Relaxed structures: Ca

Films of Ca with (0001) faces were cut to different thicknesses. Each has the bulk's composition, and bare surfaces. The in-plane lattice was held at the bulk's, and all atoms relaxed.

Ca (P63/mmc), relaxed in r2SCAN (our DFT code):
{"group": "P6_3/mmc", "cell": {"a": 3.933, "c": 6.487}, "sites": [["Ca", "2c", "1/3", "2/3", 0.25]]}

Ca (P63/mmc), relaxed in OFR2 (VASP):
{"group": "P6_3/mmc", "cell": {"a": 3.874, "c": 6.391}, "sites": [["Ca", "2c", "1/3", "2/3", 0.25]]}

The (0001) surface of Ca (P63/mmc), 9.6 Å film, relaxed in r2SCAN (our DFT code):
3
Lattice="3.9326 0 0 -1.9663 3.4057 0 0 0 19.3989" pbc="T T F"
Ca 1.966 1.135 6.533
Ca 0 2.27 9.699
Ca 1.966 1.135 12.866

The (0001) surface of Ca (P63/mmc), 9.6 Å film, relaxed in PBEsol (our DFT code):
3
Lattice="3.8407 0 0 -1.9203 3.3261 0 0 0 19.3989" pbc="T T F"
Ca 1.92 1.109 6.603
Ca 0 2.217 9.699
Ca 1.92 1.109 12.796

The (0001) surface of Ca (P63/mmc), 9.6 Å film, relaxed in OFR2 (VASP):
3
Lattice="3.8744 0 0 -1.9372 3.3553 0 0 0 19.3989" pbc="T T F"
Ca 1.937 1.118 6.56
Ca 0 2.237 9.699
Ca 1.937 1.118 12.839

The (0001) surface of Ca (P63/mmc), 12.8 Å film, relaxed in r2SCAN (our DFT code):
4
Lattice="3.9326 0 0 -1.9663 3.4057 0 0 0 22.5983" pbc="T T F"
Ca 1.966 1.135 6.48
Ca 0 2.27 9.659
Ca 1.966 1.135 12.939
Ca 0 2.27 16.119

The (0001) surface of Ca (P63/mmc), 12.8 Å film, relaxed in PBEsol (our DFT code):
4
Lattice="3.8407 0 0 -1.9203 3.3261 0 0 0 22.5983" pbc="T T F"
Ca 1.92 1.109 6.575
Ca 0 2.217 9.691
Ca 1.92 1.109 12.907
Ca 0 2.217 16.023

The (0001) surface of Ca (P63/mmc), 12.8 Å film, relaxed in OFR2 (VASP):
4
Lattice="3.8744 0 0 -1.9372 3.3553 0 0 0 22.5983" pbc="T T F"
Ca 1.937 1.118 6.55
Ca 0 2.237 9.689
Ca 1.937 1.118 12.91
Ca 0 2.237 16.048

The (0001) surface of Ca (P63/mmc), 16.0 Å film, relaxed in r2SCAN (our DFT code):
5
Lattice="3.9326 0 0 -1.9663 3.4057 0 0 0 25.7978" pbc="T T F"
Ca 1.966 1.135 6.454
Ca 0 2.27 9.636
Ca 1.966 1.135 12.899
Ca 0 2.27 16.162
Ca 1.966 1.135 19.344

The (0001) surface of Ca (P63/mmc), 16.0 Å film, relaxed in PBEsol (our DFT code):
5
Lattice="3.8407 0 0 -1.9203 3.3261 0 0 0 25.7978" pbc="T T F"
Ca 1.92 1.109 6.576
Ca 0 2.217 9.695
Ca 1.92 1.109 12.899
Ca 0 2.217 16.102
Ca 1.92 1.109 19.221

The (0001) surface of Ca (P63/mmc), 19.2 Å film, relaxed in r2SCAN (our DFT code):
6
Lattice="3.9326 0 0 -1.9663 3.4057 0 0 0 28.9972" pbc="T T F"
Ca 1.966 1.135 6.426
Ca 0 2.27 9.604
Ca 1.966 1.135 12.873
Ca 0 2.27 16.125
Ca 1.966 1.135 19.394
Ca 0 2.27 22.572

The (0001) surface of Ca (P63/mmc), 19.2 Å film, relaxed in PBEsol (our DFT code):
6
Lattice="3.8407 0 0 -1.9203 3.3261 0 0 0 28.9972" pbc="T T F"
Ca 1.92 1.109 6.572
Ca 0 2.217 9.689
Ca 1.92 1.109 12.9
Ca 0 2.217 16.097
Ca 1.92 1.109 19.308
Ca 0 2.217 22.425
